Crystal record: BaSr3Ni4O8 (Imm2)

BaSr3Ni4O8 was modelled from BaNiO2 (Cmcm) by replacing 75% of the Ba by Sr in an ordered pattern.

Method
We optimised the atoms and lattice with plane-wave HSE06 in VASP, keeping the symmetry. For comparison we relaxed it with r2SCAN (VASP) and the machine-learned potential SevenNet-l3i5.

Computing times, on virtual CPUs of a shared Intel Xeon server
Method | k-points | One run
HSE06 (VASP) | 2×2×2 | 8.3 min on 16 CPUs
r2SCAN (VASP) | 5×5×5 | 3.2 min on 12 CPUs
SevenNet-l3i5 | n/a | 1 s on 1 CPU
One run is the wall time to compute the 16-atom cell from scratch, at fixed geometry with those k-points, plus any analysis of its bands, orbitals and charges, which differs between methods. Semilocal runs correct the energies, forces and stresses of HSE06 (VASP) for a coarse k-mesh, and a single run's time leaves them out.

The properties listed below are for a state with no moment on Ni. The HSE06 k-mesh is coarse, which can put its gap about 0.1 eV off.

Properties
Band gap (eV): HSE06 gives 3.20, r2SCAN gives 0.72
Formation energy (eV/atom): HSE06 gives −2.075, r2SCAN gives −2.096
Volume per atom (Å³): HSE06 gives 14.47, r2SCAN gives 14.38, SevenNet-l3i5 gives 14.58

In HSE06 the gap is indirect; the valence edge is mainly Ni d. In Quantum ESPRESSO, PBEsol gives a band gap of 0.29 eV (while in VASP it gives 0.20 eV). The force field rigid-ion Morse disagrees on the volume per atom, giving 15.84 Å³.

Stability
At 0 K, SevenNet-l3i5 finds no imaginary vibration in a supercell of 32 atoms. Its HSE06 energy of mixing from BaNiO2 and SrNiO2 in the Cmcm structure is +7 meV/atom.

Structure
The crystal is orthorhombic (Imm2). Its primitive cell in extended XYZ format, in Å:
16
Lattice="-5.6178 0 0 2.8089 -4.3378 4.7503 -2.8089 4.3378 4.7503" pbc="T T T"
O -4.365 0.723 3.592
O -4.365 0.723 8.283
O -1.269 -0.638 1.188
O -1.249 -0.816 5.938
O -4.349 -0.638 1.188
O -4.369 -0.816 5.938
O -1.253 0.723 3.592
O -1.253 0.723 8.283
Ni -5.618 0.049 2.382
Ni 0 -0.052 7.119
Ni -2.809 -4.288 4.743
Ni 0 -0.052 4.756
Sr -2.809 -1.321 3.588
Sr -5.618 3.017 3.537
Sr 0 -3.026 5.938
Ba -2.809 1.349 5.938